Relaxed structures: LiRhSe2

One point defect at a time was put into LiRhSe2: Rh interstitial; Ar interstitial. The perfect cell has 36 atoms. Its lattice was held, and the atoms relaxed.

LiRhSe2 (P-3m1), relaxed in PBEsol (GPAW):
{"group": "P-3m1", "cell": {"a": 3.767, "c": 5.751}, "sites": [["Li", "1a", 0, 0, 0], ["Rh", "1b", 0, 0, 0.5], ["Se", "2d", "1/3", "2/3", 0.285]]}

LiRhSe2 (P-3m1), relaxed in rVV10 (VASP):
{"group": "P-3m1", "cell": {"a": 3.84, "c": 5.83}, "sites": [["Li", "1a", 0, 0, 0], ["Rh", "1b", 0, 0, 0.5], ["Se", "2d", "1/3", "2/3", 0.7219]]}

LiRhSe2 (P-3m1), relaxed in SCAN (VASP):
{"group": "P-3m1", "cell": {"a": 3.747, "c": 5.878}, "sites": [["Li", "1a", 0, 0, 0], ["Rh", "1b", 0, 0, 0.5], ["Se", "2d", "1/3", "2/3", 0.715]]}

A neutral Rh interstitial in LiRhSe2 (P-3m1), 36-atom cell, relaxed in r2SCAN (VASP):
{"group": "R3m", "cell": {"a": 11.263, "c": 17.672}, "sites": [["Li", "9b", 0.0776, 0.5388, 0.8937], ["Li", "9b", 0.1084, 0.2169, 0.8888], ["Li", "9b", 0.109, 0.5545, 0.2211], ["Rh", "3a", 0, 0, 0.1886], ["Rh", "9b", 0.1106, 0.2211, 0.7195], ["Rh", "9b", 0.1108, 0.5554, 0.0544], ["Rh", "9b", 0.111, 0.2219, 0.0565], ["Se", "3a", 0, 0, 0.3198], ["Se", "3a", 0, 0, 0.6438], ["Se", "3a", 0, 0, 0.9834], ["Se", "9b", 0.2189, 0.4377, 0.7951], ["Se", "9b", 0.2192, 0.1096, 0.793], ["Se", "9b", 0.2214, 0.1107, 0.4597], ["Se", "18c", 0.0012, 0.3343, 0.649]]}

A neutral Rh interstitial in LiRhSe2 (P-3m1), 36-atom cell, relaxed in PBEsol (GPAW):
{"group": "R3m", "cell": {"a": 11.3, "c": 17.252}, "sites": [["Li", "9b", 0.0792, 0.5396, 0.8927], ["Li", "9b", 0.1078, 0.2156, 0.8894], ["Li", "9b", 0.1079, 0.554, 0.2206], ["Rh", "3a", 0, 0, 0.1845], ["Rh", "9b", 0.1103, 0.2206, 0.7189], ["Rh", "9b", 0.1108, 0.5554, 0.0543], ["Rh", "9b", 0.111, 0.2219, 0.0577], ["Se", "3a", 0, 0, 0.3195], ["Se", "3a", 0, 0, 0.6432], ["Se", "3a", 0, 0, 0.9853], ["Se", "9b", 0.2175, 0.4349, 0.7961], ["Se", "9b", 0.219, 0.1095, 0.7919], ["Se", "9b", 0.2206, 0.1103, 0.4591], ["Se", "18c", 0.0002, 0.3316, 0.9833]]}

A neutral Ar interstitial in LiRhSe2 (P-3m1), 36-atom cell, relaxed in r2SCAN (VASP):
{"group": "R3m", "cell": {"a": 11.263, "c": 17.672}, "sites": [["Ar", "3a", 0, 0, 0.1963], ["Li", "9b", 0.0872, 0.5436, 0.892], ["Li", "9b", 0.1025, 0.5513, 0.2222], ["Li", "9b", 0.1089, 0.2179, 0.8869], ["Rh", "9b", 0.1077, 0.5538, 0.0659], ["Rh", "9b", 0.1083, 0.2166, 0.7127], ["Rh", "9b", 0.1086, 0.5543, 0.7194], ["Se", "3a", 0, 0, 0.3471], ["Se", "3a", 0, 0, 0.6342], ["Se", "3a", 0, 0, 0.9812], ["Se", "9b", 0.2092, 0.1046, 0.7909], ["Se", "9b", 0.2126, 0.4252, 0.7842], ["Se", "9b", 0.2186, 0.4373, 0.1329], ["Se", "18c", 0.0008, 0.3278, 0.3157]]}

A neutral Ar interstitial in LiRhSe2 (P-3m1), 36-atom cell, relaxed in PBEsol (GPAW):
{"group": "R3m", "cell": {"a": 11.3, "c": 17.252}, "sites": [["Ar", "3a", 0, 0, 0.1946], ["Li", "9b", 0.0904, 0.5452, 0.892], ["Li", "9b", 0.1003, 0.5502, 0.2218], ["Li", "9b", 0.1091, 0.2182, 0.8873], ["Rh", "9b", 0.1071, 0.5536, 0.0658], ["Rh", "9b", 0.1083, 0.2166, 0.7123], ["Rh", "9b", 0.1086, 0.5543, 0.7195], ["Se", "3a", 0, 0, 0.3479], ["Se", "3a", 0, 0, 0.6341], ["Se", "3a", 0, 0, 0.9821], ["Se", "9b", 0.209, 0.1045, 0.79], ["Se", "9b", 0.2129, 0.4259, 0.784], ["Se", "9b", 0.2189, 0.4378, 0.1328], ["Se", "18c", 0.0008, 0.3279, 0.3166]]}

A neutral Ar interstitial in LiRhSe2 (P-3m1), 36-atom cell, relaxed in rVV10 (VASP):
{"group": "R3m", "cell": {"a": 11.521, "c": 17.489}, "sites": [["Ar", "3a", 0, 0, 0.1949], ["Li", "9b", 0.0901, 0.5451, 0.8924], ["Li", "9b", 0.1012, 0.5506, 0.2221], ["Li", "9b", 0.1091, 0.2182, 0.8876], ["Rh", "9b", 0.1072, 0.5536, 0.0665], ["Rh", "9b", 0.1081, 0.2162, 0.7121], ["Rh", "9b", 0.1083, 0.5541, 0.719], ["Se", "3a", 0, 0, 0.3482], ["Se", "3a", 0, 0, 0.632], ["Se", "3a", 0, 0, 0.9794], ["Se", "9b", 0.209, 0.1045, 0.7921], ["Se", "9b", 0.2122, 0.4243, 0.7854], ["Se", "9b", 0.2184, 0.4368, 0.1351], ["Se", "18c", 0.0008, 0.3277, 0.3139]]}

A neutral Ar interstitial in LiRhSe2 (P-3m1), 36-atom cell, relaxed in SCAN (VASP):
{"group": "R3m", "cell": {"a": 11.242, "c": 17.633}, "sites": [["Ar", "3a", 0, 0, 0.1964], ["Li", "9b", 0.0865, 0.5433, 0.8922], ["Li", "9b", 0.1034, 0.5517, 0.222], ["Li", "9b", 0.1087, 0.2174, 0.8872], ["Rh", "9b", 0.1081, 0.5541, 0.0658], ["Rh", "9b", 0.1085, 0.217, 0.7129], ["Rh", "9b", 0.1085, 0.5542, 0.7194], ["Se", "3a", 0, 0, 0.3475], ["Se", "3a", 0, 0, 0.6347], ["Se", "3a", 0, 0, 0.9818], ["Se", "9b", 0.2094, 0.1047, 0.7903], ["Se", "9b", 0.2128, 0.4256, 0.7838], ["Se", "9b", 0.2187, 0.4375, 0.1321], ["Se", "18c", 0.0007, 0.3278, 0.3162]]}
